Crystal record: KFe2F6 (C2/c)

The starting structure is that of RbNi2F6 (Imma), with Ni replaced by Fe, and Rb replaced by K.

VASP relaxed the atoms and the lattice in PBE+U, with PBE PAW potentials (F, K_sv, Fe_pv), a 520 eV cutoff, Gaussian smearing of 0.05 eV, U = 5.3 eV on Fe d and 4×4×4 k-points along the computed cell's own vectors. r2SCAN was run once at that geometry, with no U, from the same starting spins. The spins are collinear and spin–orbit coupling is left out, so no moment has an orbital part. An atom's moment is the part within a sphere round it, so the atoms' moments needn't add up to the cell's. In a test, such moments on V to Ni lay typically 0.2 to 0.4 μB from measured ordered moments. In a test, a search of spin orders like the one below ended with antiparallel spins for three in four known antiferromagnets, and with parallel ones for seven in eight ferromagnets.

Computing times, on virtual CPUs of a shared Intel Xeon server
Method | k-points | Work | Runs | Total CPU time
PBE+U (VASP) | 4×4×4 | 1 cell of 18 atoms, relaxed | 6 | 17 h
r2SCAN (VASP) | 4×4×4 | 1 cell of 18 atoms, fixed geometry | 1 | 37 h
A total includes any relaxation, mostly from another method's geometry, and further runs for band edges, spin states, other properties or references, whose cells and meshes can differ.

A machine-learned potential finds that the relaxed structure, once disturbed, distorts and gains about 12 meV per atom or more. The relaxed crystal lies within 0.1 Å of the higher symmetry Imma. In a test of crystals so near a higher symmetry, about one in twenty had stopped over 1 meV per atom short of its minimum. The PBE+U formation energy is against the pure elements, each relaxed by the same method but with no U on Fe. It includes the fitted corrections of Wang et al. (2021) that the Materials Project uses: −0.462 eV for each F and −2.256 eV for each Fe. In a test on known compounds, such values lay typically 0.05 eV per atom from measured enthalpies, and over 0.18 in one case of ten. It doesn't show whether the crystal is stable against other compounds.

The crystal is monoclinic (C2/c). Its 18-atom cell in fractional coordinates:
a, b, c = 7.457, 7.457, 7.466 Å; α, β, γ = 122.06°, 119.02°, 89.02°
F 0.8364 0.0686 0.1528
F 0.5857 0.3357 0.25
F 0.1636 0.9314 0.8472
F 0.4143 0.6643 0.75
F 0.5849 0.928 0.2671
F 0.8004 0.0504 0.75
F 0.1996 0.9496 0.25
F 0.8391 0.6822 0.7671
F 0.5842 0.3164 0.6528
F 0.4158 0.6836 0.3472
F 0.4151 0.072 0.7329
F 0.1609 0.3178 0.2329
K 0.1518 0.4018 0.75
K 0.8482 0.5982 0.25
Fe 0.5 0 0
Fe 0.5 0.5 0.5
Fe 0.5 0 0.5
Fe 0 0 0

Spin moments in μB, in the same order of atoms:
PBE+U: −0.07 0.00 −0.07 0.00 0.10 0.00 0.00 −0.10 0.07 0.07 0.10 −0.10 0.00 0.00 3.78 −3.78 4.41 −4.41
r2SCAN: −0.05 0.00 −0.05 0.00 0.12 0.00 0.00 −0.12 0.05 0.05 0.12 −0.12 0.00 0.00 3.84 −3.84 4.17 −4.17

Net spin moment of the 18-atom cell: PBE+U gives 0.00 μB, r2SCAN gives 0.00 μB
Formation energy: PBE+U gives −2.759 eV/atom
Volume: PBE+U gives 16.17 Å³ per atom

In PBE+U the state given has antiparallel spins that cancel, and a gap at the computed k-points. Its spins started with sizes of 5 μB on Fe. The crystal was first relaxed from a start with parallel spins, and two other patterns of signs were then tried at that geometry. The lower lay 32 meV per atom of Fe below the first state, so it was relaxed in its turn and is the one given. The first had parallel spins, with a net moment of 18.00 μB for this cell. An order that wasn't tried may lie lower. The relaxation kept the symmetry of the atoms and their starting spins. Any distortions of under 0.02 Å were then averaged out. The crystal started in the space group Imma and ended in C2/c. That change may belong to this one state at 0 K, and need not be seen in a sample.